Relaxed structures: Sc6FeZn5

Films of Sc6FeZn5 with (001) faces were cut to different thicknesses. Each has the bulk's composition, and bare surfaces. Indices refer to the conventional cell of the ordered crystal (Immm). On the cubic axes of the simpler crystal in which Fe and Zn aren't told apart, (001) is of the type {110}. The in-plane lattice was held at the bulk's, and all atoms relaxed.

The (001) surface of Sc6FeZn5 (Immm), 6.9 Å film, relaxed in r2SCAN:
12
Lattice="6.6579 0 0 0 4.6354 0 0 0 17.7524" pbc="T T F"
Zn 3.329 2.318 6.574
Sc 1.736 0 6.67
Sc 4.922 0 6.67
Zn 0 2.318 6.717
Zn 0 0 8.876
Fe 3.329 0 8.876
Sc 1.764 2.318 8.876
Sc 4.894 2.318 8.876
Zn 0 2.318 11.036
Sc 1.736 0 11.083
Sc 4.922 0 11.083
Zn 3.329 2.318 11.178

The (001) surface of Sc6FeZn5 (Immm), 6.9 Å film, relaxed in PBEsol:
12
Lattice="6.603 0 0 0 4.5924 0 0 0 17.7524" pbc="T T F"
Zn 3.302 2.296 6.565
Sc 1.734 0 6.706
Sc 4.869 0 6.706
Zn 0 2.296 6.762
Zn 0 0 8.876
Fe 3.302 0 8.876
Sc 1.766 2.296 8.876
Sc 4.837 2.296 8.876
Sc 1.734 0 11.046
Sc 4.869 0 11.046
Zn 0 2.296 10.991
Zn 3.302 2.296 11.187

The (001) surface of Sc6FeZn5 (Immm), 13.7 Å film, relaxed in r2SCAN:
24
Lattice="6.6579 0 0 0 4.6354 0 0 0 24.612" pbc="T T F"
Sc 1.738 0 6.62
Sc 4.92 0 6.62
Zn 3.329 2.318 6.594
Zn 0 2.318 6.695
Fe 3.329 0 8.716
Zn 0 0 8.791
Sc 1.767 2.318 8.883
Sc 4.891 2.318 8.883
Sc 1.725 0 11.048
Sc 4.932 0 11.048
Zn 0 2.318 11.19
Zn 3.329 2.318 11.268
Zn 0 0 13.344
Zn 3.329 0 13.422
Sc 1.603 2.318 13.564
Sc 5.054 2.318 13.564
Sc 1.562 0 15.729
Sc 5.096 0 15.729
Zn 3.329 2.318 15.821
Fe 0 2.318 15.896
Zn 3.329 0 17.917
Zn 0 0 18.018
Sc 1.591 2.318 17.992
Sc 5.067 2.318 17.992

The (001) surface of Sc6FeZn5 (Immm), 13.7 Å film, relaxed in PBEsol:
24
Lattice="6.603 0 0 0 4.5924 0 0 0 24.612" pbc="T T F"
Zn 3.302 2.296 6.635
Sc 1.729 0 6.669
Sc 4.874 0 6.669
Zn 0 2.296 6.763
Fe 3.302 0 8.691
Zn 0 0 8.813
Sc 1.763 2.296 8.918
Sc 4.84 2.296 8.918
Sc 1.72 0 11.041
Sc 4.883 0 11.041
Zn 0 2.296 11.226
Zn 3.302 2.296 11.34
Zn 0 0 13.272
Zn 3.302 0 13.386
Sc 1.581 2.296 13.571
Sc 5.022 2.296 13.571
Sc 1.538 0 15.694
Sc 5.065 0 15.694
Zn 3.302 2.296 15.799
Fe 0 2.296 15.921
Zn 3.302 0 17.849
Sc 1.572 2.296 17.943
Sc 5.031 2.296 17.943
Zn 0 0 17.977

The (001) surface of Sc6FeZn5 (Immm), 20.6 Å film, relaxed in r2SCAN:
36
Lattice="6.6579 0 0 0 4.6354 0 0 0 31.4716" pbc="T T F"
Sc 1.738 0 6.591
Sc 4.92 0 6.591
Zn 3.329 2.318 6.555
Zn 0 2.318 6.656
Fe 3.329 0 8.693
Zn 0 0 8.774
Sc 1.764 2.318 8.842
Sc 4.894 2.318 8.842
Sc 1.722 0 11.025
Sc 4.936 0 11.025
Zn 0 2.318 11.129
Zn 3.329 2.318 11.206
Zn 0 0 13.363
Zn 3.329 0 13.429
Sc 1.602 2.318 13.521
Sc 5.056 2.318 13.521
Sc 1.56 0 15.736
Sc 5.098 0 15.736
Fe 0 2.318 15.736
Zn 3.329 2.318 15.736
Zn 3.329 0 18.043
Sc 1.602 2.318 17.951
Sc 5.056 2.318 17.951
Zn 0 0 18.109
Zn 0 2.318 20.343
Zn 3.329 2.318 20.266
Sc 1.722 0 20.446
Sc 4.936 0 20.446
Sc 1.764 2.318 22.629
Sc 4.894 2.318 22.629
Zn 0 0 22.697
Fe 3.329 0 22.778
Zn 0 2.318 24.815
Sc 1.738 0 24.88
Sc 4.92 0 24.88
Zn 3.329 2.318 24.917

The (001) surface of Sc6FeZn5 (Immm), 20.6 Å film, relaxed in PBEsol:
36
Lattice="6.603 0 0 0 4.5924 0 0 0 31.4716" pbc="T T F"
Zn 3.302 2.296 6.632
Sc 1.73 0 6.677
Sc 4.873 0 6.677
Zn 0 2.296 6.761
Fe 3.302 0 8.712
Zn 0 0 8.829
Sc 1.762 2.296 8.914
Sc 4.842 2.296 8.914
Sc 1.715 0 11.054
Sc 4.888 0 11.054
Zn 0 2.296 11.198
Zn 3.302 2.296 11.304
Zn 0 0 13.33
Zn 3.302 0 13.433
Sc 1.579 2.296 13.559
Sc 5.024 2.296 13.559
Sc 1.534 0 15.736
Sc 5.069 0 15.736
Fe 0 2.296 15.736
Zn 3.302 2.296 15.736
Sc 1.579 2.296 17.913
Sc 5.024 2.296 17.913
Zn 3.302 0 18.039
Zn 0 0 18.141
Zn 3.302 2.296 20.168
Zn 0 2.296 20.274
Sc 1.715 0 20.418
Sc 4.888 0 20.418
Zn 0 0 22.643
Sc 1.762 2.296 22.557
Sc 4.842 2.296 22.557
Fe 3.302 0 22.76
Zn 0 2.296 24.71
Sc 1.73 0 24.795
Sc 4.873 0 24.795
Zn 3.302 2.296 24.84
